Relaxed structures: Ga3AlSeTe5

In Ga3AlSeTe5, one Te atom in 15 (site 2 of 5) was replaced by As or Bi. All runs used one cell of 30 atoms, in which the atoms and the lattice relaxed.

Ga3AlSeTe5 (Cm), relaxed in r2SCAN+D4 (our DFT code):
{"group": "Cm", "cell": {"a": 13.716, "b": 4.146, "c": 11.983, "beta": 115.8}, "sites": [["Al", "2a", 0.1616, 0.5, 0.8289], ["Ga", "2a", 0.1541, 0.5, 0.3167], ["Ga", "2a", 0.3368, 0, 0.6617], ["Ga", "2a", 0.3473, 0, 0.1679], ["Se", "2a", 0.4991, 0, 0.1244], ["Te", "2a", 0.0014, 0.5, 0.6156], ["Te", "2a", 0.152, 0, 0.4562], ["Te", "2a", 0.1604, 0, 0.9675], ["Te", "2a", 0.343, 0.5, 0.3055], ["Te", "2a", 0.3442, 0.5, 0.8055]]}

Ga3AlSeTe5 (Cm), relaxed in LDA (CP2K):
{"group": "Cm", "cell": {"a": 13.508, "b": 4.101, "c": 11.732, "beta": 115.66}, "sites": [["Al", "2a", 0.1613, 0.5, 0.8291], ["Ga", "2a", 0.1548, 0.5, 0.3157], ["Ga", "2a", 0.3362, 0, 0.6618], ["Ga", "2a", 0.3476, 0, 0.167], ["Se", "2a", 0.4993, 0, 0.1181], ["Te", "2a", 0.0013, 0.5, 0.6111], ["Te", "2a", 0.1478, 0, 0.4565], ["Te", "2a", 0.1558, 0, 0.9688], ["Te", "2a", 0.348, 0.5, 0.3106], ["Te", "2a", 0.3481, 0.5, 0.8113]]}

As substituting for Te (site 2 of 5) in Ga3AlSeTe5 (Cm), 1 in 15, relaxed in r2SCAN (our DFT code):
30
Lattice="-6.8932 -6.1437 0.0044 6.8932 -6.1437 -0.0044 -5.3052 0 10.9332" pbc="T T T"
Se -0.755 -10.23 1.404
Se -0.657 -6.144 1.375
Se -0.755 -2.057 1.404
Ga -2.965 -6.144 1.866
Ga 3.83 -7.988 1.963
Ga 3.83 -4.3 1.963
Te -3.816 -8.212 3.306
Te -3.816 -4.075 3.306
Ga 0.436 -10.251 3.439
Ga 0.683 -6.144 3.358
As 3.116 -6.144 3.374
Ga 0.436 -2.036 3.439
Te -0.281 -8.15 4.919
Te -0.281 -4.138 4.919
Te -7.258 -6.144 4.977
Te -3.262 -6.144 6.743
Te -3.25 -10.246 6.762
Te -3.25 -2.041 6.762
Ga 1.09 -8.191 7.17
Ga -5.807 -6.144 7.189
Ga 1.09 -4.097 7.17
Te -6.407 -8.197 8.774
Te 0.472 -6.144 8.761
Te -6.407 -4.09 8.774
Al -2.142 -10.224 9.1
Al -2.164 -6.144 9.085
Al -2.142 -2.063 9.1
Te -2.889 -8.18 10.592
Te -9.776 -6.144 10.589
Te -2.889 -4.107 10.592

As substituting for Te (site 2 of 5) in Ga3AlSeTe5 (Cm), 1 in 15, relaxed in PBEsol (our DFT code):
30
Lattice="-6.7875 -6.0794 -0.0235 6.7875 -6.0794 0.0235 -5.1797 0 10.6534" pbc="T T T"
Se -0.698 -10.11 1.275
Se -0.593 -6.079 1.257
Se -0.698 -2.049 1.275
Ga -2.892 -6.079 1.796
Ga 3.8 -7.904 1.928
Ga 3.8 -4.255 1.928
Ga 0.451 -10.144 3.339
Te -3.7 -8.124 3.283
Ga 0.696 -6.079 3.279
Te -3.7 -4.035 3.283
Ga 0.451 -2.015 3.339
As 3.131 -6.079 3.395
Te -0.332 -8.063 4.808
Te -7.208 -6.079 4.832
Te -0.332 -4.096 4.808
Te -3.144 -10.138 6.509
Te -3.151 -6.079 6.494
Te -3.144 -2.021 6.509
Ga 1.102 -8.104 7.014
Ga -5.689 -6.079 6.994
Ga 1.102 -4.055 7.014
Te -6.242 -8.109 8.616
Te 0.532 -6.079 8.638
Te -6.242 -4.05 8.616
Al -2.085 -10.118 8.87
Al -2.108 -6.079 8.861
Al -2.085 -2.041 8.87
Te -9.674 -6.079 10.326
Te -2.889 -8.097 10.364
Te -2.889 -4.062 10.364

As substituting for Te (site 2 of 5) in Ga3AlSeTe5 (Cm), 1 in 15, relaxed in r2SCAN+D4 (our DFT code):
30
Lattice="-6.8443 -6.1104 -0.0125 6.8443 -6.1104 0.0125 -5.2408 0 10.7913" pbc="T T T"
Se -0.728 -10.173 1.345
Se -0.63 -6.11 1.321
Se -0.728 -2.048 1.345
Ga -2.927 -6.11 1.833
Ga 3.821 -7.945 1.947
Ga 3.821 -4.276 1.947
Te -3.765 -8.168 3.281
Ga 0.691 -6.11 3.312
Te -3.765 -4.053 3.281
Ga 0.447 -10.195 3.385
As 3.117 -6.11 3.365
Ga 0.447 -2.026 3.385
Te -0.287 -8.106 4.86
Te -7.213 -6.11 4.899
Te -0.287 -4.115 4.86
Te -3.202 -10.192 6.65
Te -3.213 -6.11 6.633
Te -3.202 -2.028 6.65
Ga 1.098 -8.146 7.094
Ga -5.749 -6.11 7.093
Ga 1.098 -4.075 7.094
Te -6.336 -8.152 8.685
Te 0.495 -6.11 8.691
Te -6.336 -4.069 8.685
Al -2.115 -10.17 8.991
Al -2.137 -6.11 8.978
Al -2.115 -2.051 8.991
Te -2.877 -8.138 10.478
Te -9.716 -6.11 10.457
Te -2.877 -4.083 10.478

As substituting for Te (site 2 of 5) in Ga3AlSeTe5 (Cm), 1 in 15, relaxed in LDA (CP2K):
30
Lattice="-6.7448 -6.0423 -0.0262 6.7448 -6.0423 0.0262 -5.1428 0 10.5601" pbc="T T T"
Se -0.682 -10.046 1.245
Se -0.576 -6.042 1.234
Se -0.682 -2.039 1.245
Ga -2.87 -6.042 1.771
Ga 3.781 -7.856 1.901
Ga 3.781 -4.228 1.901
Ga 0.463 -10.084 3.303
Te -3.661 -8.076 3.255
Ga 0.708 -6.042 3.253
Te -3.661 -4.008 3.255
Ga 0.463 -2.001 3.303
As 3.131 -6.042 3.369
Te -0.325 -8.016 4.762
Te -7.165 -6.042 4.778
Te -0.325 -4.069 4.762
Te -3.134 -6.042 6.441
Te -3.127 -10.084 6.456
Te -3.127 -2.001 6.456
Ga -5.661 -6.042 6.936
Ga 1.087 -8.054 6.965
Ga 1.087 -4.03 6.965
Te -6.207 -8.058 8.558
Te 0.523 -6.042 8.585
Te -6.207 -4.027 8.558
Al -2.075 -10.057 8.798
Al -2.098 -6.042 8.789
Al -2.075 -2.028 8.798
Te -9.622 -6.042 10.236
Te -2.881 -8.047 10.274
Te -2.881 -4.037 10.274

Bi substituting for Te (site 2 of 5) in Ga3AlSeTe5 (Cm), 1 in 15, spin-polarized, relaxed in r2SCAN (our DFT code):
30
Lattice="-6.9593 -6.2171 0.0287 6.9593 -6.2171 -0.0287 -5.3934 0 10.9278" pbc="T T T"
Se -0.686 -10.276 1.364
Se -0.76 -6.217 1.382
Se -0.686 -2.158 1.364
Ga -3.068 -6.217 1.842
Ga -2.993 -10.462 1.924
Ga -2.993 -1.972 1.924
Te -3.85 -8.284 3.298
Te -3.85 -4.15 3.298
Ga 0.464 -10.333 3.421
Ga 0.499 -6.217 3.406
Ga 0.464 -2.101 3.421
Bi 3.21 -6.217 3.59
Te -0.369 -8.299 4.949
Te -7.265 -6.217 4.947
Te -0.369 -4.136 4.949
Te -3.36 -10.29 6.749
Te -3.36 -2.144 6.749
Te -3.334 -6.217 6.753
Ga 1.052 -8.297 7.172
Ga -5.878 -6.217 7.215
Ga 1.052 -4.137 7.172
Te 0.443 -6.217 8.738
Te -6.524 -8.284 8.779
Te -6.524 -4.15 8.779
Al -2.201 -10.352 9.062
Al -2.193 -6.217 9.073
Al -2.201 -2.082 9.062
Te -9.936 -6.217 10.543
Te -2.906 -8.285 10.565
Te -2.906 -4.149 10.565

Bi substituting for Te (site 2 of 5) in Ga3AlSeTe5 (Cm), 1 in 15, spin-polarized, relaxed in PBEsol (our DFT code):
30
Lattice="-6.8581 -6.1537 -0.0024 6.8581 -6.1537 0.0024 -5.2672 0 10.6467" pbc="T T T"
Se -0.633 -10.164 1.242
Se -0.633 -2.143 1.242
Se -0.698 -6.154 1.258
Ga -3 -6.154 1.758
Ga -2.925 -10.369 1.866
Ga -2.925 -1.938 1.866
Ga 0.478 -10.226 3.325
Te -3.739 -8.197 3.262
Ga 0.506 -6.154 3.324
Te -3.739 -4.11 3.262
Ga 0.478 -2.081 3.325
Bi 3.208 -6.154 3.624
Te -0.418 -8.216 4.841
Te -7.199 -6.154 4.809
Te -0.418 -4.092 4.841
Te -3.256 -10.134 6.494
Te -3.212 -6.154 6.497
Te -3.256 -2.173 6.494
Ga 1.068 -8.215 7.017
Ga -5.744 -6.154 7.028
Ga 1.068 -4.093 7.017
Te -6.36 -8.198 8.624
Te 0.512 -6.154 8.612
Te -6.36 -4.109 8.624
Al -2.142 -10.246 8.83
Al -2.129 -6.154 8.844
Al -2.142 -2.061 8.83
Te -2.897 -8.199 10.334
Te -9.841 -6.154 10.267
Te -2.897 -4.108 10.334

Bi substituting for Te (site 2 of 5) in Ga3AlSeTe5 (Cm), 1 in 15, spin-polarized, relaxed in r2SCAN+D4 (our DFT code):
30
Lattice="-6.9119 -6.1849 0.0065 6.9119 -6.1849 -0.0065 -5.3225 0 10.7812" pbc="T T T"
Se -0.658 -10.227 1.308
Se -0.729 -6.185 1.32
Se -0.658 -2.143 1.308
Ga -3.029 -6.185 1.799
Ga -2.955 -10.407 1.889
Ga -2.955 -1.963 1.889
Te -3.799 -8.239 3.265
Te -3.799 -4.131 3.265
Ga 0.476 -10.28 3.37
Ga 0.508 -6.185 3.353
Ga 0.476 -2.089 3.37
Bi 3.206 -6.185 3.582
Te -0.368 -8.255 4.89
Te -7.213 -6.185 4.871
Te -0.368 -4.115 4.89
Te -3.306 -10.225 6.635
Te -3.277 -6.185 6.64
Te -3.306 -2.145 6.635
Ga 1.067 -8.254 7.096
Ga -5.81 -6.185 7.119
Ga 1.067 -4.116 7.096
Te -6.45 -8.242 8.685
Te 0.471 -6.185 8.665
Te -6.45 -4.128 8.685
Al -2.17 -10.299 8.95
Al -2.161 -6.185 8.963
Al -2.17 -2.071 8.95
Te -2.887 -8.242 10.45
Te -9.872 -6.185 10.401
Te -2.887 -4.128 10.45

Bi substituting for Te (site 2 of 5) in Ga3AlSeTe5 (Cm), 1 in 15, spin-polarized, relaxed in LDA (CP2K):
30
Lattice="-6.8061 -6.1096 -0.0131 6.8061 -6.1096 0.0131 -5.2105 0 10.569" pbc="T T T"
Se -0.618 -10.094 1.223
Se -0.677 -6.11 1.231
Se -0.618 -2.126 1.223
Ga -2.972 -6.11 1.734
Ga -2.904 -10.292 1.835
Ga -2.904 -1.927 1.835
Te -3.694 -8.139 3.235
Te -3.694 -4.08 3.235
Ga 0.487 -10.159 3.301
Ga 0.523 -6.11 3.29
Ga 0.487 -2.06 3.301
Bi 3.192 -6.11 3.561
Te -0.398 -8.153 4.803
Te -7.145 -6.11 4.77
Te -0.398 -4.067 4.803
Te -3.213 -10.079 6.459
Te -3.176 -6.11 6.46
Te -3.213 -2.14 6.459
Ga 1.067 -8.154 6.978
Ga -5.699 -6.11 6.979
Ga 1.067 -4.066 6.978
Te -6.301 -8.141 8.573
Te 0.515 -6.11 8.574
Te -6.301 -4.078 8.573
Al -2.117 -10.174 8.781
Al -2.106 -6.11 8.793
Al -2.117 -2.045 8.781
Te -9.766 -6.11 10.193
Te -2.879 -8.141 10.264
Te -2.879 -4.078 10.264
